Relaxed structures: C

Hydrostatic pressure was applied to C. The atoms and the lattice relaxed at each pressure.

C (Fd-3m), at 3 GPa, relaxed in r2SCAN (VASP):
{"group": "Fd-3m", "origin": 2, "cell": {"a": 3.555}, "sites": [["C", "8b", 0.125, 0.125, 0.625]]}

C (Fd-3m), at 6 GPa, relaxed in r2SCAN (VASP):
{"group": "Fd-3m", "origin": 2, "cell": {"a": 3.548}, "sites": [["C", "8b", 0.125, 0.125, 0.625]]}

C (Fd-3m), at 9 GPa, relaxed in r2SCAN (VASP):
{"group": "Fd-3m", "origin": 2, "cell": {"a": 3.54}, "sites": [["C", "8b", 0.125, 0.125, 0.625]]}

C (Fd-3m), at 12 GPa, relaxed in r2SCAN (VASP):
{"group": "Fd-3m", "origin": 2, "cell": {"a": 3.533}, "sites": [["C", "8b", 0.125, 0.125, 0.625]]}
